Orthorhombic MoWSeTe3 from first principles

This crystal was built from Mo2SeTe3 (Pmm2; itself made from MoTe2 by substitution) by replacing 50% of the Mo by W in an ordered pattern.

VASP relaxed the cell in rev-vdW-DF2, with PBE PAW potentials (Se, Mo_sv, Te, W_sv), a 450 eV cutoff, Gaussian smearing of 0.02 eV. That geometry also served for the hybrid HSE06@PBE (GPAW), LDA+SOC (GPAW) and GLLB-SC (GPAW).

Computing times, on virtual CPUs of a shared server
Method | k-points | One run
rev-vdW-DF2 (VASP) | 7×2×4 | not given
LDA+SOC (GPAW) | 7×2×4 | 2.2 min on 4 CPUs
GLLB-SC (GPAW) | 7×2×4 | 2.3 min on 4 CPUs
HSE06@PBE (GPAW) | 4×1×3 | 2 min on 4 CPUs
One run is the wall time to compute the 12-atom cell from scratch, at fixed geometry with those k-points, plus any analysis of its bands, orbitals and charges, which differs between methods.

The HSE06@PBE k-mesh misses a band edge, which was reached by a step of 0.41 eV along the rev-vdW-DF2 bands. In rev-vdW-DF2, the conduction edge lies off the points of symmetry and was only roughly located, which at times puts the electron mass 10% or more off. In LDA+SOC and GLLB-SC, the valence edge lies off the points of symmetry and was only roughly located, which at times puts the hole mass 10% or more off. A review of the runs doubts the band gap from HSE06@PBE (GPAW), as the step to a band edge, which was taken from another method's bands, may not hold here.

Property | Method and value
Band gap (eV) | rev-vdW-DF2 gives 0.67, HSE06@PBE gives 1.12, LDA+SOC gives 0.49, GLLB-SC gives 0.96
Formation energy (eV/atom) | rev-vdW-DF2 gives −0.259
Volume per atom (Å³) | rev-vdW-DF2 gives 24.24
Harmonic-mean electron mass (m_e) | rev-vdW-DF2 gives 0.553, LDA+SOC gives 0.572, GLLB-SC gives 0.590
Harmonic-mean hole mass (m_e) | LDA+SOC gives 0.66, GLLB-SC gives 0.66

In rev-vdW-DF2 the gap is nearly direct; the valence edge is mainly Mo d and W d; the conduction edge is mainly Mo d and W d.

Its rev-vdW-DF2 energy of mixing from Mo2SeTe3 and W2SeTe3 in the Pmm2 structure is −3 meV/atom.

The crystal is orthorhombic (Pmm2). Its primitive cell in POSCAR format:
MoWSeTe3
1.0
3.4749 0 0
0 13.9042 0
0 0 6.0216
Se Mo W Te
2 2 2 6
Direct
0.5 0.3811 0.6688
0.5 0.6189 0.6688
0.5 0 0.668
0.5 0.5 0.345
0 0.5 0.8223
0 0 0.164
0 0.867 0.8313
0 0.133 0.8313
0 0.3701 0.166
0.5 0.8681 0.3342
0.5 0.1319 0.3342
0 0.6299 0.166